Relaxed structures: Hf6NbN7

The amount of O in Hf6NbN7 was varied, by putting it in place of one N atom (site 2 of 4) in cells of 42 and 14 atoms. In each cell the atoms and the lattice relaxed.

Hf6NbN7 (R-3m), relaxed in r2SCAN (VASP):
{"group": "R-3m", "cell": {"a": 3.187, "c": 54.566}, "sites": [["Hf", "6c", 0, 0, 0.1427], ["Hf", "6c", 0, 0, 0.2866], ["Hf", "6c", 0, 0, 0.4286], ["N", "3b", 0, 0, 0.5], ["N", "6c", 0, 0, 0.0708], ["N", "6c", 0, 0, 0.2144], ["N", "6c", 0, 0, 0.3582], ["Nb", "3a", 0, 0, 0]]}

O substituting for N (site 2 of 4) in Hf6NbN7 (R-3m), 4.76% O, relaxed in PBE (VASP):
42
Lattice="-4.8006 2.7724 0.0003 4.8 2.7713 -0.0006 -1.5984 -0.9228 -18.2368" pbc="T T T"
Nb -3.158 1.873 -18.232
Nb -0.041 1.886 -18.234
Nb -1.588 4.566 -18.234
N -1.598 0.888 -16.943
N 1.57 0.944 -16.943
N 0.037 3.717 -16.931
Hf -0.001 0.004 -15.68
Hf -1.594 2.776 -15.718
Hf 1.603 2.769 -15.681
N -3.194 1.852 -14.379
N -0.001 1.85 -14.376
N -1.599 4.618 -14.376
Hf -1.596 0.931 -13.05
Hf -3.193 3.696 -13.05
Hf -0.006 3.693 -13.053
N 0 0.001 -11.746
N -1.597 2.774 -11.739
N 1.601 2.771 -11.747
Hf -3.198 1.849 -10.436
Hf -0.001 1.849 -10.432
Hf -1.6 4.618 -10.432
N -1.599 0.932 -9.121
N -3.193 3.693 -9.121
N -0.009 3.691 -9.12
Hf 0.002 0.001 -7.827
Hf -1.602 2.771 -7.777
Hf 1.601 2.773 -7.828
N -3.19 1.854 -6.492
N -0.012 1.855 -6.491
N -1.6 4.606 -6.491
Hf -1.603 0.837 -5.213
Hf 1.523 0.964 -5.214
Hf 0.076 3.74 -5.21
N -4.798 2.773 -3.851
O -1.609 2.767 -3.866
N 1.601 2.774 -3.851
Hf -3.273 1.807 -2.497
Hf 0.076 1.798 -2.512
Hf 3.194 1.938 -2.513
N -1.592 0.954 -1.291
N -3.171 3.689 -1.291
N -0.043 3.671 -1.346

O substituting for N (site 2 of 4) in Hf6NbN7 (R-3m), 14.3% O, relaxed in PBE (VASP):
14
Lattice="1.6003 2.7718 0 -1.6003 2.7718 0 0 -1.8478 18.2756" pbc="T T T"
N 0 1.848 1.299
Hf 0 3.696 2.572
N 0 0 3.869
Hf 0 1.848 5.203
N 0 3.696 6.508
Hf 0 0 7.81
N 0 1.848 9.124
Hf 0 3.696 10.455
N 0 0 11.756
Hf 0 1.848 12.981
O 0 3.696 14.438
Hf 0 0 15.829
N 0 1.848 16.953
Nb 0 -1.848 18.272

O substituting for N (site 2 of 4) in Hf6NbN7 (R-3m), 14.3% O, relaxed in r2SCAN (VASP):
14
Lattice="1.5956 2.7637 0 -1.5956 2.7637 0 0 -1.8425 18.1934" pbc="T T T"
N 0 1.842 1.34
Hf 0 3.685 2.577
N 0 0 3.863
Hf 0 1.842 5.195
N 0 3.685 6.492
Hf 0 0 7.781
N 0 1.842 9.086
Hf 0 3.685 10.415
N 0 0 11.696
Hf 0 1.842 12.909
O 0 3.685 14.365
Hf 0 0 15.744
N 0 1.842 16.807
Nb 0 3.685 18.181
